Magnetic moments of LuCrB3C (Pbam)

The starting structure is that of LuOsB4 (Pbam), with Os replaced by Cr, and the B on one of its sites replaced by C.

VASP relaxed the atoms and the lattice in PBE, with PBE PAW potentials (B, C, Cr_pv, Lu_3), a 520 eV cutoff, Gaussian smearing of 0.1 eV and 5×3×8 k-points along the computed cell's own vectors. The spins are collinear and spin–orbit coupling is left out, so no moment has an orbital part. An atom's moment is the part within a sphere round it, so the atoms' moments needn't add up to the cell's.

Computing times, on virtual CPUs of a shared Intel Xeon server
Method | k-points | Work | Runs | Total CPU time
PBE (VASP) | 5×3×8 | 1 cell of 24 atoms, relaxed | 5 | 3.4 h
A total includes any relaxation, mostly from another method's geometry, and further runs for band edges, spin states, other properties or references, whose cells and meshes can differ.

The PBE formation energy is against the pure elements, each relaxed by the same method, and has no fitted corrections. In a test on known compounds, such values lay typically 0.05 eV per atom from measured enthalpies, and over 0.18 in one case of ten. It doesn't show whether the crystal is stable against other compounds.

Property | Method and value
Net spin moment of the 24-atom cell | PBE gives 0.00 μB
Formation energy | PBE gives −0.497 eV/atom
Volume | PBE gives 9.03 Å³ per atom

In PBE the state given has no atom with a moment of 0.1 μB or more, and no gap or one of under 0.1 eV. Its spins started with sizes of 3 μB on Cr. The crystal was first relaxed from a start with parallel spins, and two other patterns of signs were then tried at that geometry. Both ended with much the same moments as the first. An order that wasn't tried may lie lower. The relaxation kept the symmetry of the atoms and their starting spins. Any distortions of under 0.02 Å were then averaged out.

The crystal is orthorhombic, Pbam (No. 55), with a = 5.730 Å, b = 10.834 Å, c = 3.491 Å. These and the sites are of the conventional cell, and the computed one has 24 atoms.

Element | Site | Position | Spin moment in PBE (μB)
B | 4g | 0.2192, 0.3122, 0 | 0.00
B | 4g | 0.1390, 0.4685, 0 | 0.00
B | 4g | 0.1108, 0.0515, 0 | 0.00
C | 4g | 0.0257, 0.1939, 0 | 0.00
Cr | 4h | 0.3731, 0.4157, 1/2 | 0.00
Lu | 4h | 0.3815, 0.1495, 1/2 | 0.00